Relaxed structures: SrAuAs

Biaxial strain was applied to SrAuAs in the (0001) plane. Positive strain is tensile. Indices refer to the conventional cell of the ordered crystal (P-6m2). The atoms and the rest of the lattice relaxed, so that the only stress is the imposed one.

SrAuAs (P-6m2), relaxed in r2SCAN (VASP):
{"group": "P-6m2", "cell": {"a": 4.48, "c": 12.871}, "sites": [["As", "1f", "2/3", "1/3", 0.5], ["As", "2h", "1/3", "2/3", 0.171], ["Au", "1d", "1/3", "2/3", 0.5], ["Au", "2i", "2/3", "1/3", 0.1644], ["Sr", "1a", 0, 0, 0], ["Sr", "2g", 0, 0, 0.3342]]}

SrAuAs (P-6m2), relaxed in LDA (SIESTA):
{"group": "P-6m2", "cell": {"a": 4.427, "c": 12.371}, "sites": [["As", "1f", "2/3", "1/3", 0.5], ["As", "2h", "1/3", "2/3", 0.1736], ["Au", "1d", "1/3", "2/3", 0.5], ["Au", "2i", "2/3", "1/3", 0.1622], ["Sr", "1a", 0, 0, 0], ["Sr", "2g", 0, 0, 0.3343]]}

SrAuAs (P-6m2), +0.8% biaxial strain in the (0001) plane, relaxed in r2SCAN (VASP):
{"group": "P-6m2", "cell": {"a": 4.516, "c": 12.812}, "sites": [["As", "1f", "2/3", "1/3", 0.5], ["As", "2h", "1/3", "2/3", 0.1713], ["Au", "1d", "1/3", "2/3", 0.5], ["Au", "2i", "2/3", "1/3", 0.1644], ["Sr", "1a", 0, 0, 0], ["Sr", "2g", 0, 0, 0.3343]]}

SrAuAs (P-6m2), +0.8% biaxial strain in the (0001) plane, relaxed in PBEsol (VASP):
{"group": "P-6m2", "cell": {"a": 4.48, "c": 12.647}, "sites": [["As", "1f", "2/3", "1/3", 0.5], ["As", "2h", "1/3", "2/3", 0.1716], ["Au", "1d", "1/3", "2/3", 0.5], ["Au", "2i", "2/3", "1/3", 0.1647], ["Sr", "1a", 0, 0, 0], ["Sr", "2g", 0, 0, 0.3344]]}

SrAuAs (P-6m2), +0.8% biaxial strain in the (0001) plane, relaxed in LDA (SIESTA):
{"group": "P-6m2", "cell": {"a": 4.463, "c": 12.295}, "sites": [["As", "1f", "2/3", "1/3", 0.5], ["As", "2h", "1/3", "2/3", 0.1737], ["Au", "1d", "1/3", "2/3", 0.5], ["Au", "2i", "2/3", "1/3", 0.1627], ["Sr", "1a", 0, 0, 0], ["Sr", "2g", 0, 0, 0.3344]]}

SrAuAs (P-6m2), +1.6% biaxial strain in the (0001) plane, relaxed in r2SCAN (VASP):
{"group": "P-6m2", "cell": {"a": 4.552, "c": 12.753}, "sites": [["As", "1f", "2/3", "1/3", 0.5], ["As", "2h", "1/3", "2/3", 0.1715], ["Au", "1d", "1/3", "2/3", 0.5], ["Au", "2i", "2/3", "1/3", 0.1645], ["Sr", "1a", 0, 0, 0], ["Sr", "2g", 0, 0, 0.3344]]}

SrAuAs (P-6m2), +1.6% biaxial strain in the (0001) plane, relaxed in PBEsol (VASP):
{"group": "P-6m2", "cell": {"a": 4.515, "c": 12.58}, "sites": [["As", "1f", "2/3", "1/3", 0.5], ["As", "2h", "1/3", "2/3", 0.1719], ["Au", "1d", "1/3", "2/3", 0.5], ["Au", "2i", "2/3", "1/3", 0.1648], ["Sr", "1a", 0, 0, 0], ["Sr", "2g", 0, 0, 0.3345]]}

SrAuAs (P-6m2), +1.6% biaxial strain in the (0001) plane, relaxed in LDA (SIESTA):
{"group": "P-6m2", "cell": {"a": 4.498, "c": 12.224}, "sites": [["As", "1f", "2/3", "1/3", 0.5], ["As", "2h", "1/3", "2/3", 0.1739], ["Au", "1d", "1/3", "2/3", 0.5], ["Au", "2i", "2/3", "1/3", 0.1629], ["Sr", "1a", 0, 0, 0], ["Sr", "2g", 0, 0, 0.3344]]}

SrAuAs (P-6m2), +2.4% biaxial strain in the (0001) plane, relaxed in r2SCAN (VASP):
{"group": "P-6m2", "cell": {"a": 4.588, "c": 12.695}, "sites": [["As", "1f", "2/3", "1/3", 0.5], ["As", "2h", "1/3", "2/3", 0.1718], ["Au", "1d", "1/3", "2/3", 0.5], ["Au", "2i", "2/3", "1/3", 0.1646], ["Sr", "1a", 0, 0, 0], ["Sr", "2g", 0, 0, 0.3345]]}

SrAuAs (P-6m2), +2.4% biaxial strain in the (0001) plane, relaxed in PBEsol (VASP):
{"group": "P-6m2", "cell": {"a": 4.551, "c": 12.515}, "sites": [["As", "1f", "2/3", "1/3", 0.5], ["As", "2h", "1/3", "2/3", 0.1723], ["Au", "1d", "1/3", "2/3", 0.5], ["Au", "2i", "2/3", "1/3", 0.1649], ["Sr", "1a", 0, 0, 0], ["Sr", "2g", 0, 0, 0.3346]]}

SrAuAs (P-6m2), +2.4% biaxial strain in the (0001) plane, relaxed in LDA (SIESTA):
{"group": "P-6m2", "cell": {"a": 4.534, "c": 12.156}, "sites": [["As", "1f", "2/3", "1/3", 0.5], ["As", "2h", "1/3", "2/3", 0.1743], ["Au", "1d", "1/3", "2/3", 0.5], ["Au", "2i", "2/3", "1/3", 0.163], ["Sr", "1a", 0, 0, 0], ["Sr", "2g", 0, 0, 0.3345]]}

SrAuAs (P-6m2), +2.4% biaxial strain in the (0001) plane, other dimensions held, relaxed in r2SCAN (VASP):
{"group": "P-6m2", "cell": {"a": 4.588, "c": 12.872}, "sites": [["As", "1f", "2/3", "1/3", 0.5], ["As", "2h", "1/3", "2/3", 0.1713], ["Au", "1d", "1/3", "2/3", 0.5], ["Au", "2i", "2/3", "1/3", 0.1646], ["Sr", "1a", 0, 0, 0], ["Sr", "2g", 0, 0, 0.3344]]}

SrAuAs (P-6m2), +2.4% biaxial strain in the (0001) plane, other dimensions held, relaxed in PBEsol (VASP):
{"group": "P-6m2", "cell": {"a": 4.551, "c": 12.718}, "sites": [["As", "1f", "2/3", "1/3", 0.5], ["As", "2h", "1/3", "2/3", 0.1718], ["Au", "1d", "1/3", "2/3", 0.5], ["Au", "2i", "2/3", "1/3", 0.165], ["Sr", "1a", 0, 0, 0], ["Sr", "2g", 0, 0, 0.3346]]}

SrAuAs (P-6m2), +2.4% biaxial strain in the (0001) plane, other dimensions held, relaxed in LDA (SIESTA):
{"group": "P-6m2", "cell": {"a": 4.534, "c": 12.371}, "sites": [["As", "1f", "2/3", "1/3", 0.5], ["As", "2h", "1/3", "2/3", 0.1736], ["Au", "1d", "1/3", "2/3", 0.5], ["Au", "2i", "2/3", "1/3", 0.1631], ["Sr", "1a", 0, 0, 0], ["Sr", "2g", 0, 0, 0.3345]]}
